Relaxed structures: SmRu2Si2

Films of SmRu2Si2 with (100) faces were cut to different thicknesses. Each has the bulk's composition, and bare surfaces. The in-plane lattice was held at the bulk's, and all atoms relaxed.

SmRu2Si2 (I4/mmm), spin-polarized, relaxed in PBEsol (VASP):
{"group": "I4/mmm", "cell": {"a": 4.157, "c": 9.723}, "sites": [["Ru", "4d", 0, 0.5, 0.25], ["Si", "4e", 0, 0, 0.3657], ["Sm", "2a", 0, 0, 0]]}

SmRu2Si2 (I4/mmm), spin-polarized, relaxed in PBEsol+U (our DFT code):
{"group": "I4/mmm", "cell": {"a": 4.156, "c": 9.648}, "sites": [["Ru", "4d", 0, 0.5, 0.25], ["Si", "4e", 0, 0, 0.3668], ["Sm", "2a", 0, 0, 0]]}

SmRu2Si2 (I4/mmm), spin-polarized, relaxed in r2SCAN (our DFT code):
{"group": "I4/mmm", "cell": {"a": 4.201, "c": 9.809}, "sites": [["Ru", "4d", 0, 0.5, 0.25], ["Si", "4e", 0, 0, 0.3617], ["Sm", "2a", 0, 0, 0]]}

The (100) surface of SmRu2Si2 (I4/mmm), 4.2 Å film, spin-polarized, relaxed in PBEsol (VASP):
10
Lattice="9.7234 0 0 0 4.1571 0 0 0 15.0785" pbc="T T F"
Si 1.304 2.079 6.496
Si 8.419 2.079 6.496
Ru 2.388 0 6.568
Ru 7.335 0 6.568
Sm 4.862 2.079 6.63
Sm 0 0 8.448
Ru 2.474 2.079 8.51
Ru 7.25 2.079 8.51
Si 3.557 0 8.582
Si 6.166 0 8.582

The (100) surface of SmRu2Si2 (I4/mmm), 4.2 Å film, spin-polarized, relaxed in r2SCAN (our DFT code):
10
Lattice="9.8106 0 0 0 4.2004 0 0 0 15.0785" pbc="T T F"
Si 1.316 2.1 6.546
Sm 4.905 2.1 6.531
Si 8.495 2.1 6.546
Ru 2.363 0 6.564
Ru 7.448 0 6.564
Sm 0 0 8.547
Si 3.59 0 8.532
Si 6.221 0 8.532
Ru 2.542 2.1 8.515
Ru 7.268 2.1 8.515
